Monoclinic LaNdAl2O2Se4 from first principles

LaNdAl2O2Se4 was modelled from LaCrOSe2 (C2/m) by replacing Cr by Al, then replacing 50% of the La by Nd in an ordered pattern. The last PBEsol run on this cell left a force of 0.09 eV/Å, so it isn't at rest in the electronic state that this run found.

The geometry is from PBEsol (VASP, 520 eV cutoff) under symmetry constraints. Values from the machine-learned potential MACE-MPA-0 follow a separate relaxation.

Computing times, on virtual CPUs of a shared Intel Xeon server
Method | k-points | One run
PBEsol (VASP) | 7×7×3 | 13 min on 16 CPUs
revM11 (VASP) | 4×4×2 | 34 min on 16 CPUs
HSE06 (VASP) | 4×4×2 | 23 min on 16 CPUs
MACE-MPA-0 | n/a | under 1 s on 1 CPU
One run is the wall time to compute the 10-atom cell from scratch, at fixed geometry with those k-points, plus any analysis of its bands, orbitals and charges, which differs between methods.

PBEsol: Without U the 4f levels lie too near the Fermi level. The spins were started parallel, and another order may lie lower.

The crystal is monoclinic (Cm). Its primitive cell in extended XYZ format, in Å:
10
Lattice="5.6761 -1.9262 -0.0323 5.6761 1.9262 -0.0323 -0.0695 0 8.3683" pbc="T T T"
O 3.852 0 4.616
O 7.423 0 3.65
Al 0.016 0 0.019
Al 5.635 0 4.12
Se 0.522 0 5.873
Se 10.74 0 2.434
Se 3.978 0 8.097
Se 7.349 0 0.264
Nd 2.534 0 2.532
La 8.725 0 5.763

La has 3 O at 2.40 to 2.48 Å; Nd has 3 O at 2.38 to 2.47 Å.

Formation energy (eV/atom): PBEsol gives −2.055, MACE-MPA-0 gives −2.042
Spin moment per atom (μB): PBEsol gives 0.30
Volume per atom (Å³): PBEsol gives 18.30, MACE-MPA-0 gives 18.96
Bulk modulus (GPa): MACE-MPA-0 gives 84

It has no band gap in PBEsol.

At 0 K, MACE-MPA-0 finds no imaginary vibration in a supercell of 80 atoms.